Relaxed structures: TiS2

The amount of Ta in a sheet of TiS2 was varied, by putting it in place of one Ti atom in cells of 48, 27 and 12 atoms. In each cell the atoms and the in-plane lattice relaxed.

A sheet of TiS2, relaxed in MS2 (GPAW):
3
Lattice="3.4196 0 0 -1.7098 2.9614 0 0 0 15.8533" pbc="T T F"
S 1.71 0.987 6.517
Ti 0 0 7.927
S 0 1.974 9.336

Ta substituting for Ti in a sheet of TiS2, 6.25% Ta, relaxed in r2SCAN (VASP):
48
Lattice="13.6865 0 0 -6.8432 11.8528 0 0 0 15.8533" pbc="T T F"
S 1.719 0.993 6.504
S 5.135 0.994 6.52
S 8.551 0.994 6.52
S 11.967 0.993 6.504
S 0 3.948 6.518
S 3.428 3.95 6.52
S 6.843 3.951 6.534
S 10.258 3.95 6.52
S -1.716 6.911 6.507
S 1.716 6.911 6.507
S 5.136 6.909 6.52
S 8.55 6.909 6.52
S -3.425 9.879 6.518
S 0 9.883 6.507
S 3.425 9.879 6.518
S 6.843 9.868 6.504
Ta 0 0 7.927
Ti 3.464 0 7.927
Ti 6.843 0 7.927
Ti 10.223 0 7.927
Ti -1.732 3 7.927
Ti 1.732 3 7.927
Ti 5.14 2.967 7.949
Ti 8.547 2.967 7.949
Ti -3.422 5.926 7.927
Ti 0 5.935 7.904
Ti 3.422 5.926 7.927
Ti 6.843 5.918 7.949
Ti -5.111 8.853 7.927
Ti -1.703 8.885 7.904
Ti 1.703 8.885 7.904
Ti 5.111 8.853 7.927
S 0 1.985 9.35
S 3.419 1.974 9.335
S 6.843 1.97 9.346
S 10.268 1.974 9.335
S -1.707 4.944 9.333
S 1.707 4.944 9.333
S 5.128 4.941 9.346
S 8.559 4.941 9.346
S -3.415 7.902 9.333
S 0 7.902 9.319
S 3.415 7.902 9.333
S 6.843 7.905 9.335
S -5.124 10.86 9.35
S -1.708 10.859 9.333
S 1.708 10.859 9.333
S 5.124 10.86 9.35

Ta substituting for Ti in a sheet of TiS2, 6.25% Ta, relaxed in PBEsol (GPAW):
48
Lattice="13.4016 0 0 -6.7008 11.6062 0 0 0 15.8533" pbc="T T F"
S 1.693 0.977 6.478
S 5.03 0.973 6.495
S 8.372 0.973 6.495
S 11.709 0.977 6.478
S 0 3.867 6.495
S 3.357 3.869 6.495
S 6.701 3.869 6.505
S 10.045 3.869 6.495
S -1.679 6.768 6.488
S 1.679 6.768 6.488
S 5.028 6.764 6.495
S 8.373 6.764 6.495
S -3.352 9.673 6.495
S 0 9.676 6.488
S 3.352 9.673 6.495
S 6.701 9.652 6.478
Ta 0 0 7.927
Ti 3.385 0 7.927
Ti 6.701 0 7.927
Ti 10.017 0 7.927
Ti -1.692 2.931 7.927
Ti 1.692 2.931 7.927
Ti 5.031 2.905 7.942
Ti 8.37 2.905 7.942
Ti -3.35 5.803 7.927
Ti 0 5.81 7.911
Ti 3.35 5.803 7.927
Ti 6.701 5.796 7.942
Ti -5.008 8.675 7.927
Ti -1.669 8.701 7.911
Ti 1.669 8.701 7.911
Ti 5.008 8.675 7.927
S 0 7.737 9.348
S 3.349 1.934 9.358
S 6.701 1.93 9.366
S 10.053 1.934 9.358
S 0 1.955 9.376
S -1.672 4.842 9.358
S 1.672 4.842 9.358
S 5.022 4.838 9.366
S 8.38 4.838 9.366
S -3.344 7.737 9.358
S 3.344 7.737 9.358
S 6.701 7.739 9.358
S -5.008 10.629 9.376
S -1.671 10.634 9.358
S 1.671 10.634 9.358
S 5.008 10.629 9.376

Ta substituting for Ti in a sheet of TiS2, 6.25% Ta, relaxed in LDA (SIESTA):
48
Lattice="13.3101 0 0 -6.6551 11.5269 0 0 0 15.8533" pbc="T T F"
S 1.68 0.97 6.483
S 4.995 0.968 6.498
S 8.315 0.968 6.498
S 11.63 0.97 6.483
S 0 3.839 6.494
S 3.336 3.842 6.498
S 6.655 3.842 6.512
S 9.974 3.842 6.498
S -1.669 6.721 6.484
S 1.669 6.721 6.484
S 4.996 6.717 6.498
S 8.314 6.717 6.498
S -3.33 9.607 6.494
S 0 9.612 6.484
S 3.33 9.607 6.494
S 6.655 9.587 6.483
Ta 0 0 7.927
Ti 3.364 0 7.927
Ti 6.655 0 7.927
Ti 9.946 0 7.927
Ti -1.682 2.913 7.927
Ti 1.682 2.913 7.927
Ti 4.998 2.886 7.949
Ti 8.312 2.886 7.949
Ti -3.328 5.763 7.927
Ti 0 5.771 7.904
Ti 3.328 5.763 7.927
Ti 6.655 5.756 7.949
Ti -4.973 8.614 7.927
Ti -1.657 8.641 7.904
Ti 1.657 8.641 7.904
Ti 4.973 8.614 7.927
S 0 7.685 9.341
S 0 1.94 9.371
S 3.325 1.92 9.36
S 6.655 1.915 9.37
S 9.985 1.92 9.36
S -1.659 4.81 9.355
S 1.659 4.81 9.355
S 4.986 4.806 9.37
S 8.324 4.806 9.37
S -3.319 7.685 9.355
S 3.319 7.685 9.355
S 6.655 7.688 9.36
S -4.975 10.557 9.371
S -1.66 10.559 9.355
S 1.66 10.559 9.355
S 4.975 10.557 9.371

Ta substituting for Ti in a sheet of TiS2, 11.1% Ta, relaxed in r2SCAN (VASP):
27
Lattice="10.2584 0 0 -5.1292 8.8841 0 0 0 15.8533" pbc="T T F"
S 1.718 0.992 6.498
S 5.129 0.994 6.518
S 8.54 0.992 6.498
S 0 3.942 6.511
S 3.425 3.945 6.518
S 6.833 3.945 6.518
S -1.715 6.913 6.511
S 1.715 6.913 6.511
S 5.129 6.9 6.498
Ta 0 0 7.927
Ti 3.45 0 7.927
Ti 6.809 0 7.927
Ti -1.725 2.987 7.927
Ti 1.725 2.987 7.927
Ti -3.404 5.897 7.927
Ti 0 5.923 7.891
Ti 3.404 5.897 7.927
Ti 5.129 2.961 7.963
S 3.414 1.971 9.342
S 6.844 1.971 9.342
S -1.704 4.939 9.335
S 1.704 4.939 9.335
S 5.129 4.942 9.342
S 0 7.89 9.335
S 0 1.984 9.356
S -3.411 7.892 9.356
S 3.411 7.892 9.356

Ta substituting for Ti in a sheet of TiS2, 11.1% Ta, relaxed in PBEsol (GPAW):
27
Lattice="10.0471 0 0 -5.0235 8.701 0 0 0 15.8533" pbc="T T F"
S 1.692 0.977 6.472
S 5.024 0.974 6.494
S 8.355 0.977 6.472
S 0 3.861 6.488
S 3.356 3.863 6.494
S 6.691 3.863 6.494
S 5.024 6.748 6.472
S -1.68 6.771 6.488
S 1.68 6.771 6.488
Ta 0 0 7.927
Ti 3.374 0 7.927
Ti 6.673 0 7.927
Ti -1.687 2.922 7.927
Ti 1.687 2.922 7.927
Ti -3.336 5.779 7.927
Ti 0 5.801 7.898
Ti 3.336 5.779 7.927
Ti 5.024 2.9 7.956
S 3.344 1.93 9.365
S 6.703 1.93 9.365
S 0 1.953 9.381
S -1.668 4.838 9.359
S 1.668 4.838 9.359
S 5.024 4.84 9.365
S -3.332 7.724 9.381
S 0 7.727 9.359
S 3.332 7.724 9.381

Ta substituting for Ti in a sheet of TiS2, 11.1% Ta, relaxed in LDA (SIESTA):
27
Lattice="9.9789 0 0 -4.9895 8.642 0 0 0 15.8533" pbc="T T F"
S 1.679 0.969 6.478
S 4.989 0.969 6.496
S 8.3 0.969 6.478
S 0 3.834 6.488
S 3.334 3.837 6.496
S 6.645 3.837 6.496
S -1.669 6.725 6.488
S 1.669 6.725 6.488
S 4.989 6.703 6.478
Ta 0 0 7.927
Ti 3.353 0 7.927
Ti 6.626 0 7.927
Ti -1.677 2.904 7.927
Ti 1.677 2.904 7.927
Ti -3.313 5.738 7.927
Ti 3.313 5.738 7.927
Ti 0 5.761 7.892
Ti 4.989 2.881 7.962
S 0 1.939 9.376
S 3.321 1.917 9.366
S 6.658 1.917 9.366
S -1.656 4.805 9.357
S 1.656 4.805 9.357
S 4.989 4.808 9.366
S -3.311 7.673 9.376
S 0 7.673 9.357
S 3.311 7.673 9.376

Ta substituting for Ti in a sheet of TiS2, 25% Ta, relaxed in r2SCAN (VASP):
12
Lattice="6.8274 0 0 -3.4137 5.9127 0 0 0 15.8533" pbc="T T F"
S 1.714 0.99 6.484
S 5.113 0.99 6.484
S 0 3.942 6.516
S 3.414 3.933 6.484
Ta 0 0 7.927
Ti 3.414 0 7.927
Ti -1.707 2.956 7.927
Ti 1.707 2.956 7.927
S 3.414 1.971 9.337
S 0 1.98 9.369
S -1.699 4.923 9.369
S 1.699 4.923 9.369

Ta substituting for Ti in a sheet of TiS2, 25% Ta, relaxed in PBEsol (GPAW):
12
Lattice="6.6988 0 0 -3.3494 5.8013 0 0 0 15.8533" pbc="T T F"
S 1.689 0.975 6.463
S 5.009 0.975 6.463
S 0 3.868 6.496
S 3.349 3.851 6.463
Ta 0 0 7.927
Ti 3.349 0 7.927
Ti -1.675 2.901 7.927
Ti 1.675 2.901 7.927
S 3.349 1.934 9.357
S 0 1.951 9.39
S -1.66 4.826 9.39
S 1.66 4.826 9.39

Ta substituting for Ti in a sheet of TiS2, 25% Ta, relaxed in LDA (Quantum ESPRESSO):
12
Lattice="6.6301 0 0 -3.3151 5.7418 0 0 0 15.8533" pbc="T T F"
S 1.675 0.967 6.472
S 4.955 0.967 6.472
S 0 3.828 6.505
S 3.315 3.808 6.472
Ta 0 0 7.927
Ti 3.315 0 7.927
Ti -1.658 2.871 7.927
Ti 1.658 2.871 7.927
S 3.315 1.914 9.349
S 0 1.934 9.382
S -1.64 4.775 9.382
S 1.64 4.775 9.382

Ta substituting for Ti in a sheet of TiS2, 25% Ta, relaxed in MS2 (GPAW):
12
Lattice="6.804 0 0 -3.402 5.8925 0 0 0 15.8533" pbc="T T F"
S 1.709 0.987 6.475
S 5.095 0.987 6.475
S 0 3.928 6.506
S 3.402 3.919 6.475
Ta 0 0 7.927
Ti 3.402 0 7.927
Ti -1.701 2.946 7.927
Ti 1.701 2.946 7.927
S 3.402 1.964 9.347
S 0 1.973 9.378
S -1.693 4.906 9.378
S 1.693 4.906 9.378
